Computed properties of Cu2GaAlSe2S2 (P1)

Cu2GaAlSe2S2 was modelled from Cu2GaAlSe4 (I-4) by replacing 50% of the Se by S in an ordered pattern.

Structure relaxed by HSE06 in our DFT code. Also run on that structure: r2SCAN+D3(BJ) (GPAW). Relaxed separately: r2SCAN (our DFT code) and the machine-learned potential PET-OMat-S.

Computing times, on virtual CPUs of a shared AMD EPYC server
Method | k-points | One run
HSE06 (our DFT code) | 3×3×3 | 82 s on 1 CPU
r2SCAN (our DFT code) | 6×6×6 | 2.8 min on 1 CPU
r2SCAN+D3(BJ) (GPAW) | 6×6×6 | not given
rMS-RPBEl (VASP) | 6×6×6 | not given
RS-DDH (VASP) | 3×3×3 | not given
PET-OMat-S | n/a | under 1 s on 1 CPU
One run is the wall time to compute the 8-atom cell from scratch, at fixed geometry with those k-points, plus any analysis of its bands, orbitals and charges, which differs between methods. One run of RS-DDH (VASP) leaves out the run for its permittivity. Semilocal runs correct the energies, forces and stresses of HSE06 (our DFT code) for a coarse k-mesh, and a single run's time leaves them out.

The formation energy's elemental references include the S8 molecule. The HSE06 k-mesh is coarse, which can put its gap about 0.05 eV off.

The crystal is triclinic (P1). Its primitive cell in extended XYZ format, in Å:
8
Lattice="-0.0243 5.3907 -3.8933 -0.0258 5.384 3.8837 3.9127 -5.4051 0.0041" pbc="T T T"
Al 2.004 2.685 -1.998
Cu 3.807 -0.02 3.783
Cu 1.844 2.686 2.058
Ga 0.034 5.387 0.035
Se 0.019 4.029 -1.953
Se 1.963 1.354 -0.011
S 1.907 6.731 0.045
S 3.871 -1.376 1.907

Al has 2 S at 2.27 to 2.28 and 2 Se at 2.39 to 2.40 Å; Ga has 2 S at 2.31 and 2 Se at 2.41 Å; Cu has 2 S at 2.31 to 2.32 and 2 Se at 2.45 to 2.46 Å.

Band gap (eV): HSE06 gives 2.17, r2SCAN gives 1.33, r2SCAN+D3(BJ) gives 1.31
Formation energy (eV/atom): HSE06 gives −0.788, r2SCAN gives −0.757, PET-OMat-S gives −0.619
Volume per atom (Å³): HSE06 gives 20.36, r2SCAN gives 20.02, PET-OMat-S gives 20.55
Bulk modulus (GPa): PET-OMat-S gives 70
Harmonic-mean electron mass (m_e): r2SCAN gives 0.174
Harmonic-mean hole mass (m_e): r2SCAN gives 0.47

In HSE06 the gap is direct.

At 0 K, HSE06 finds no imaginary vibration at the zone centre. Its HSE06 energy of mixing from Cu2GaAlSe4 and Cu2GaAlS4 in the I-4 structure is +6 meV/atom.